Relaxed structures: Ge2Si5

In Ge2Si5, one Si atom in 30 (site 4 of 10) was replaced by B or Al. All runs used one cell of 42 atoms, in which the atoms and the lattice relaxed.

Ge2Si5 (R3m), relaxed in PBEsol (GPAW):
{"group": "R3m", "cell": {"a": 3.894, "c": 66.704}, "sites": [["Ge", "3a", 0, 0, 0.0353], ["Ge", "3a", 0, 0, 0.4636], ["Ge", "3a", 0, 0, 0.5005], ["Ge", "3a", 0, 0, 0.8934], ["Si", "3a", 0, 0, 0.0714], ["Si", "3a", 0, 0, 0.1793], ["Si", "3a", 0, 0, 0.2145], ["Si", "3a", 0, 0, 0.3211], ["Si", "3a", 0, 0, 0.3563], ["Si", "3a", 0, 0, 0.6076], ["Si", "3a", 0, 0, 0.643], ["Si", "3a", 0, 0, 0.7495], ["Si", "3a", 0, 0, 0.7847], ["Si", "3a", 0, 0, 0.9295]]}

B substituting for Si (site 4 of 10) in Ge2Si5 (R3m), 1 in 30, relaxed in PBEsol (GPAW):
42
Lattice="0.0001 -6.7047 0.0018 5.8065 3.3523 0.0018 -1.9254 1.1116 22.0375" pbc="T T T"
Si -0.003 -2.239 0.776
Si 3.875 -2.237 0.778
Si 1.937 1.122 0.776
Si 1.935 -1.117 1.539
Si 0.001 -4.472 1.55
Si 3.873 2.235 1.55
Si 0.002 -4.473 3.91
Si 1.935 -1.117 3.902
Si 3.875 2.235 3.91
Si 1.937 -3.352 4.668
Si 0.002 -0.001 4.683
Si 3.871 -0.001 4.668
Ge 1.938 -3.353 7.076
Ge 0.003 -0.002 7.098
Ge 3.872 -0.002 7.076
Si 0.001 -2.245 7.911
Si 3.866 -2.232 7.912
Si 1.945 1.122 7.911
Si 0.004 -2.249 10.257
Si 3.866 -2.232 10.258
Si 1.95 1.121 10.257
Ge 0.003 -4.49 11.093
Ge 1.924 -1.111 11.092
Ge 3.89 2.242 11.093
Ge 0.007 -4.699 13.558
Ge 1.747 -1.009 13.557
Ge 4.072 2.344 13.558
Si 1.941 -3.356 14.188
B 0.005 -0.003 14.233
Si 3.877 -0.003 14.188
Si 0.01 -0.006 16.287
Si 1.946 -3.358 16.532
Si 3.881 -0.006 16.532
Si 3.917 -2.262 17.226
Si 0.009 -2.197 17.223
Si 1.908 1.091 17.223
Ge 0.011 -2.226 19.632
Ge 3.895 -2.249 19.636
Ge 1.933 1.103 19.632
Si 0.01 -4.465 20.463
Si 1.954 -1.128 20.463
Si 3.872 2.224 20.463

Al substituting for Si (site 4 of 10) in Ge2Si5 (R3m), 1 in 30, relaxed in PBEsol (GPAW):
42
Lattice="0 -6.7582 0.0011 5.8528 3.3791 0.0011 -1.9446 1.1227 22.261" pbc="T T T"
Si 0.004 -2.25 0.826
Si 3.899 -2.251 0.827
Si 1.951 1.122 0.826
Si 0 -4.505 1.579
Si 1.952 -1.127 1.59
Si 3.901 2.252 1.579
Si 0.001 -4.504 3.942
Si 1.953 -1.128 3.95
Si 3.901 2.251 3.942
Si 1.952 -3.381 4.702
Si 0 0 4.689
Si 3.903 0 4.702
Ge 1.952 -3.38 7.115
Ge 0 0 7.098
Ge 3.904 0 7.115
Si 3.907 -2.256 7.925
Si 0.001 -2.247 7.923
Si 1.946 1.122 7.923
Si 3.914 -2.26 10.271
Si 0.002 -2.241 10.269
Si 1.942 1.119 10.269
Ge 0.001 -4.488 11.09
Ge 1.968 -1.136 11.091
Ge 3.887 2.243 11.09
Ge 0.005 -4.472 13.542
Ge 1.989 -1.148 13.543
Ge 3.875 2.231 13.542
Si 1.955 -3.382 14.354
Al 0.004 -0.002 14.391
Si 3.906 -0.002 14.354
Si 1.957 -3.383 16.728
Si 3.909 -0.004 16.728
Si 0.007 -0.004 16.82
Si 0.006 -2.262 17.51
Si 3.904 -2.254 17.51
Si 1.962 1.125 17.51
Ge 0.007 -2.271 19.923
Ge 3.897 -2.25 19.923
Ge 1.97 1.129 19.923
Si 0.006 -4.519 20.734
Si 1.95 -1.126 20.734
Si 3.916 2.254 20.734
